Relaxed structures: Ge3C

The outermost plane of Ge on both faces of a (11-20) film of Ge3C was replaced by Si or Sn. The film has 16 atoms in its cell. They relaxed, at the in-plane lattice that an earlier step gave it.

A (11-20) film of Ge3C, about 7 Å thick, relaxed in PBE (GPAW):
16
Lattice="6.1816 0 0 0 6.3094 0 0 0 18.4623" pbc="T T F"
Ge 3.494 0.812 5.746
Ge 2.432 2.836 6.739
Ge 5.689 1.327 7.026
C 0.547 2.964 7.069
Ge 2.492 0.225 8.059
C 0.46 0.045 8.271
Ge 3.535 4.315 8.35
Ge 6.077 4.301 8.391
Ge 6.077 1.147 10.072
Ge 3.535 1.16 10.112
C 0.46 3.2 10.191
Ge 2.492 3.38 10.403
Ge 5.689 4.481 11.436
C 0.547 6.119 11.393
Ge 2.432 5.991 11.723
Ge 3.494 3.967 12.716

A (11-20) film of Ge3C, about 7 Å thick, with Si for the outermost Ge, relaxed in PBE (GPAW):
16
Lattice="6.1816 0 0 0 6.3094 0 0 0 19.9706" pbc="T T F"
Si 3.509 0.858 6.63
Ge 2.437 2.835 7.502
Ge 5.668 1.331 7.802
C 0.549 2.954 7.811
Ge 2.495 0.21 8.817
C 0.459 0.038 9.017
Ge 3.533 4.308 9.103
Ge 6.077 4.291 9.135
Ge 6.077 1.136 10.835
Ge 3.533 1.154 10.867
C 0.459 3.192 10.953
Ge 2.495 3.364 11.154
Ge 5.668 4.486 12.169
C 0.549 6.109 12.16
Ge 2.437 5.99 12.468
Si 3.509 4.012 13.341

A (11-20) film of Ge3C, about 7 Å thick, with Sn for the outermost Ge, relaxed in PBE (GPAW):
16
Lattice="6.1816 0 0 0 6.3094 0 0 0 19.9706" pbc="T T F"
Sn 3.478 0.721 6.24
Ge 2.418 2.868 7.455
Ge 5.736 1.314 7.742
C 0.541 2.985 7.823
Ge 2.482 0.248 8.806
C 0.458 0.055 9.044
Ge 3.537 4.324 9.107
Ge 6.076 4.31 9.156
Ge 6.076 1.155 10.814
Ge 3.537 1.17 10.863
C 0.458 3.209 10.926
Ge 2.482 3.403 11.165
C 0.541 6.14 12.147
Ge 5.736 4.469 12.228
Ge 2.418 6.022 12.516
Sn 3.478 3.876 13.731
